Relaxed structures: SnSiGe2

Films of SnSiGe2 with (110) faces were cut to different thicknesses. Hydrogen caps every broken bond. Indices refer to the conventional cell of the ordered crystal (Imm2). The in-plane lattice was held at the bulk's, and all atoms relaxed.

SnSiGe2 (Imm2), relaxed in r2SCAN (VASP):
{"group": "Imm2", "cell": {"a": 4.103, "b": 13.591, "c": 7.133}, "sites": [["Ge", "4d", 0, 0.354, 0.6702], ["Ge", "4d", 0, 0.41, 0.3446], ["Si", "4d", 0, 0.0878, 0.3225], ["Sn", "4d", 0, 0.1585, 0.6627]]}

SnSiGe2 (Imm2), relaxed in PBEsol (GPAW):
{"group": "Imm2", "cell": {"a": 4.104, "b": 13.551, "c": 7.126}, "sites": [["Ge", "4d", 0, 0.0903, 0.3438], ["Ge", "4d", 0, 0.1459, 0.6705], ["Si", "4d", 0, 0.412, 0.3233], ["Sn", "4d", 0, 0.3412, 0.6623]]}

The (110) surface of SnSiGe2 (Imm2), 3.9 Å film, hydrogen-capped, relaxed in r2SCAN (VASP):
18
Lattice="7.1333 0 0 -3.5667 7.0988 0 0 0 18.5695" pbc="T T F"
H 5.188 2.648 6.474
H 4.877 0.2 6.565
H 1.55 1.994 6.678
Ge 4.722 1.492 7.365
H -1.648 5.132 7.713
Ge 2.418 1.963 7.948
H 1.509 5.385 7.891
Sn 2.456 4.406 8.942
Si -2.263 5.35 9.052
Si 1.304 0.558 9.517
Sn 6.023 1.502 9.627
Ge -1.149 3.945 10.621
H 5.076 0.523 10.678
H 1.918 0.776 10.856
Ge 1.155 4.416 11.204
H 5.116 3.914 11.892
H 1.31 5.708 12.005
H 1.622 3.26 12.096

The (110) surface of SnSiGe2 (Imm2), 3.9 Å film, hydrogen-capped, relaxed in PBEsol (GPAW):
18
Lattice="7.1262 0 0 -3.5631 7.0796 0 0 0 18.5695" pbc="T T F"
H 5.219 2.63 6.474
H 4.864 0.141 6.607
H 1.533 1.995 6.641
Ge 4.713 1.475 7.389
H -1.639 5.1 7.707
Ge 2.404 1.973 7.939
H 1.524 5.415 7.858
Sn 2.442 4.41 8.923
Si -2.271 5.329 9.056
Si 1.292 0.562 9.513
Sn 6.005 1.482 9.646
Ge -1.159 3.919 10.631
H 5.087 0.477 10.711
H 1.924 0.792 10.863
Ge 1.15 4.417 11.18
H 5.096 3.897 11.928
H 1.301 5.751 11.962
H 1.656 3.262 12.095

The (110) surface of SnSiGe2 (Imm2), 7.8 Å film, hydrogen-capped, relaxed in r2SCAN (VASP):
26
Lattice="7.1333 0 0 -3.5667 7.0988 0 0 0 22.4915" pbc="T T F"
H 4.96 0.148 6.702
H 1.534 1.728 6.727
H 5.172 2.611 6.672
H 1.622 5.213 7.391
Ge 4.707 1.415 7.516
H -1.565 5.196 7.79
Ge 2.373 1.832 8.016
Sn 2.397 4.381 8.68
Si -2.339 5.33 9.06
Si 1.265 0.52 9.68
Sn 5.964 1.442 9.821
Ge -1.228 3.957 10.684
Ge 1.08 4.731 10.916
Ge 1.08 7.085 11.576
Ge 2.339 0.76 11.807
Sn 2.398 3.275 12.67
Si 4.831 4.197 12.812
Si -2.339 6.486 13.431
Sn 5.963 0.336 13.812
Ge -1.194 2.885 14.476
H -1.565 6.62 14.702
Ge 1.141 3.302 14.976
H 1.622 6.603 15.1
H 1.605 2.106 15.82
H 5.1 2.989 15.765
H 1.394 4.569 15.789

The (110) surface of SnSiGe2 (Imm2), 7.8 Å film, hydrogen-capped, relaxed in PBEsol (GPAW):
26
Lattice="7.1262 0 0 -3.5631 7.0796 0 0 0 22.4915" pbc="T T F"
H 5.193 2.593 6.649
H 4.95 0.078 6.75
H 1.517 1.738 6.697
H 1.628 5.262 7.402
Ge 4.701 1.402 7.529
H -1.556 5.172 7.776
Ge 2.364 1.845 8.009
Sn 2.392 4.383 8.68
Si -2.341 5.315 9.059
Si 1.256 0.526 9.675
Sn 5.954 1.438 9.827
Ge -1.227 3.942 10.687
Ge 1.084 4.715 10.914
Ge 1.084 7.069 11.578
Ge 2.336 0.762 11.805
Sn 2.391 3.266 12.664
Si 4.819 4.178 12.816
Si -2.341 6.469 13.432
Sn 5.955 0.321 13.812
Ge -1.199 2.859 14.482
H -1.556 6.612 14.716
Ge 1.138 3.302 14.962
H 1.628 6.521 15.09
H 1.386 4.626 15.742
H 1.63 2.111 15.842
H 5.08 2.966 15.794

The (110) surface of SnSiGe2 (Imm2), 11.8 Å film, hydrogen-capped, relaxed in r2SCAN (VASP):
34
Lattice="7.1333 0 0 -3.5667 7.0988 0 0 0 26.4136" pbc="T T F"
H 4.977 0.126 6.723
H 5.143 2.594 6.654
H 1.527 1.652 6.768
H 1.689 5.164 7.272
Ge 4.712 1.402 7.52
H -1.538 5.178 7.847
Ge 2.377 1.793 8.047
Sn 2.394 4.364 8.62
Si -2.355 5.309 9.092
Si 1.26 0.496 9.725
Sn 5.975 1.461 9.821
Ge -1.235 3.955 10.729
Ge 1.072 4.746 10.843
Ge 1.091 7.089 11.548
Ge 2.344 0.728 11.86
Sn 2.382 3.284 12.596
Si 4.826 4.163 12.878
Si -2.307 6.462 13.536
Sn 5.949 0.242 13.818
Ge -1.222 2.798 14.554
Ge 1.091 3.536 14.866
Ge 1.072 5.879 15.57
Ge -1.235 6.67 15.685
Sn 2.408 2.065 16.593
Si 4.827 3.03 16.689
Si -2.355 5.316 17.321
Sn 2.394 6.261 17.793
Ge 5.944 1.733 18.367
H -1.538 5.447 18.566
Ge 1.145 2.124 18.894
H 1.689 5.461 19.142
H 5.094 1.874 19.646
H 1.411 3.4 19.691
H 1.576 0.932 19.76

The (110) surface of SnSiGe2 (Imm2), 11.8 Å film, hydrogen-capped, relaxed in PBEsol (GPAW):
34
Lattice="7.1262 0 0 -3.5631 7.0796 0 0 0 26.4136" pbc="T T F"
H 5.163 2.58 6.629
H 1.508 1.666 6.742
H 4.971 0.061 6.769
H 1.689 5.22 7.294
Ge 4.707 1.392 7.532
H -1.529 5.159 7.835
Ge 2.37 1.808 8.043
Sn 2.39 4.369 8.626
Si -2.356 5.299 9.094
Si 1.251 0.506 9.722
Sn 5.965 1.463 9.825
Ge -1.233 3.946 10.734
Ge 1.078 4.733 10.849
Ge 1.094 7.078 11.551
Ge 2.341 0.733 11.858
Sn 2.381 3.276 12.598
Si 4.815 4.15 12.881
Si -2.311 6.446 13.533
Sn 5.944 0.241 13.816
Ge -1.222 2.784 14.556
Ge 1.094 3.519 14.863
Ge 1.078 5.863 15.565
Ge -1.233 6.651 15.68
Sn 2.402 2.054 16.588
Si 4.814 3.011 16.691
Si -2.356 5.297 17.32
Sn 2.39 6.227 17.788
Ge 5.933 1.709 18.37
H -1.529 5.437 18.579
Ge 1.144 2.125 18.882
H 1.689 5.376 19.12
H 1.408 3.456 19.644
H 5.071 1.85 19.671
H 1.6 0.936 19.785
